Relaxed structures: Cs2GeCl5I

In Cs2GeCl5I, a fraction x of the Cl atoms was replaced by Br. Every composition used one cell of 9 atoms with 5 of these sites, and the atoms and the lattice relaxed.

Cs2GeCl5I (I4mm), relaxed in PBEsol (GPAW):
{"group": "I4mm", "cell": {"a": 7.566, "c": 9.901}, "sites": [["Cl", "2a", 0, 0, 0.9827], ["Cl", "8c", 0.2175, 0.2175, 0.7508], ["Cs", "4b", 0, 0.5, 0.0007], ["Ge", "2a", 0, 0, 0.7513], ["I", "2a", 0, 0, 0.4771]]}

Cs2GeCl5I (I4mm), relaxed in mBEEF (VASP):
{"group": "I4mm", "cell": {"a": 7.835, "c": 10.222}, "sites": [["Cl", "2a", 0, 0, 0.9753], ["Cl", "8c", 0.2112, 0.2112, 0.7503], ["Cs", "4b", 0, 0.5, 0.0014], ["Ge", "2a", 0, 0, 0.7508], ["I", "2a", 0, 0, 0.4855]]}

Cs2GeCl5I (I4mm), relaxed in HSE06 (VASP):
{"group": "I4mm", "cell": {"a": 7.763, "c": 10.367}, "sites": [["Cl", "2a", 0, 0, 0.9721], ["Cl", "8c", 0.211, 0.211, 0.7506], ["Cs", "4b", 0, 0.5, 0.4998], ["Ge", "2a", 0, 0, 0.7519], ["I", "2a", 0, 0, 0.4896]]}

Cs2GeBrCl4I (I4mm), relaxed in PBEsol (GPAW):
{"group": "I4mm", "cell": {"a": 7.637, "c": 9.852}, "sites": [["Br", "2a", 0, 0, 0.9995], ["Cl", "8c", 0.2156, 0.2156, 0.7488], ["Cs", "4b", 0, 0.5, 0.4993], ["Ge", "2a", 0, 0, 0.7488], ["I", "2a", 0, 0, 0.4736]]}

Cs2GeBrCl4I (I4mm), relaxed in HSE06 (VASP):
{"group": "I4mm", "cell": {"a": 7.816, "c": 10.395}, "sites": [["Br", "2a", 0, 0, 0.9865], ["Cl", "8c", 0.2096, 0.2096, 0.7487], ["Cs", "4b", 0, 0.5, 0.4986], ["Ge", "2a", 0, 0, 0.7491], ["I", "2a", 0, 0, 0.4881]]}

Cs2GeBr3Cl2I (Cm), relaxed in mBEEF (VASP):
{"group": "Cm", "cell": {"a": 10.928, "b": 11.167, "c": 7.74, "beta": 133.81}, "sites": [["Br", "2a", 0.4724, 0.5, 0.449], ["Br", "4b", 0.2484, 0.2747, 0.9962], ["Cl", "2a", 0.0424, 0.5, 0.5785], ["Cl", "2a", 0.4593, 0.5, 0.9943], ["Cs", "4b", 0.2473, 0.248, 0.4947], ["Ge", "2a", 0.2495, 0.5, 0.9972], ["I", "2a", 0.0007, 0.5, 0.9993]]}

Cs2GeBr3Cl2I (Cm), relaxed in HSE06 (VASP):
{"group": "Cm", "cell": {"a": 10.823, "b": 11.145, "c": 7.736, "beta": 133.92}, "sites": [["Br", "2a", 0.4728, 0.5, 0.4442], ["Br", "4b", 0.2486, 0.276, 0.9959], ["Cl", "2a", 0.0409, 0.5, 0.5797], ["Cl", "2a", 0.4596, 0.5, 0.993], ["Cs", "4b", 0.2484, 0.2503, 0.4993], ["Ge", "2a", 0.2489, 0.5, 0.9938], ["I", "2a", 0.4994, 0, 0.9988]]}

Cs2GeBr4ClI (I4mm), relaxed in PBEsol (GPAW):
{"group": "I4mm", "cell": {"a": 7.683, "c": 10.543}, "sites": [["Br", "8c", 0.2305, 0.2305, 0.7509], ["Cl", "2a", 0, 0, 0.9698], ["Cs", "4b", 0, 0.5, 0.4993], ["Ge", "2a", 0, 0, 0.7516], ["I", "2a", 0, 0, 0.4919]]}

Cs2GeBr4ClI (I4mm), relaxed in HSE06 (VASP):
{"group": "I4mm", "cell": {"a": 7.918, "c": 10.899}, "sites": [["Br", "8c", 0.2231, 0.2231, 0.7508], ["Cl", "2a", 0, 0, 0.9616], ["Cs", "4b", 0, 0.5, 0.4987], ["Ge", "2a", 0, 0, 0.7519], ["I", "2a", 0, 0, 0.5015]]}

Cs2GeBr5I (I4mm), relaxed in PBEsol (GPAW):
{"group": "I4mm", "cell": {"a": 7.732, "c": 10.545}, "sites": [["Br", "2a", 0, 0, 0.9845], ["Br", "8c", 0.2292, 0.2292, 0.7489], ["Cs", "4b", 0, 0.5, 0.4982], ["Ge", "2a", 0, 0, 0.7491], ["I", "2a", 0, 0, 0.4901]]}

Cs2GeBr5I (I4mm), relaxed in HSE06 (VASP):
{"group": "I4mm", "cell": {"a": 7.955, "c": 10.955}, "sites": [["Br", "2a", 0, 0, 0.9751], ["Br", "8c", 0.2221, 0.2221, 0.7488], ["Cs", "4b", 0, 0.5, 0.4977], ["Ge", "2a", 0, 0, 0.7492], ["I", "2a", 0, 0, 0.5008]]}
